Relaxed structures: SbSI

Shear strain was applied to SbSI between [010] and [100]. The strain is the decrease of the right angle between them, in hundredths of a radian. Only the atoms relaxed in the strained cells.

SbSI (Pnma), +1.5% shear strain between [010] and [100], relaxed in PBE+D3(BJ) (GPAW):
{"group": "P2_1/c", "cell": {"a": 4.057, "b": 10.093, "c": 8.431, "beta": 90.86}, "sites": [["I", "4e", 0.251, 0.6704, 0.0092], ["S", "4e", 0.2458, 0.0486, 0.8424], ["Sb", "4e", 0.2563, 0.1234, 0.1255]]}

SbSI (Pnma), +3% shear strain between [010] and [100], relaxed in PBE+D3(BJ) (GPAW):
{"group": "P2_1/c", "cell": {"a": 4.058, "b": 10.093, "c": 8.432, "beta": 91.72}, "sites": [["I", "4e", 0.2519, 0.6704, 0.0093], ["S", "4e", 0.2415, 0.0485, 0.8423], ["Sb", "4e", 0.2623, 0.1235, 0.1255]]}

SbSI (Pnma), +4.5% shear strain between [010] and [100], relaxed in PBE+D3(BJ) (GPAW):
{"group": "P2_1/c", "cell": {"a": 4.058, "b": 10.093, "c": 8.433, "beta": 92.58}, "sites": [["I", "4e", 0.2528, 0.6703, 0.0095], ["S", "4e", 0.2373, 0.0483, 0.842], ["Sb", "4e", 0.268, 0.1235, 0.1253]]}
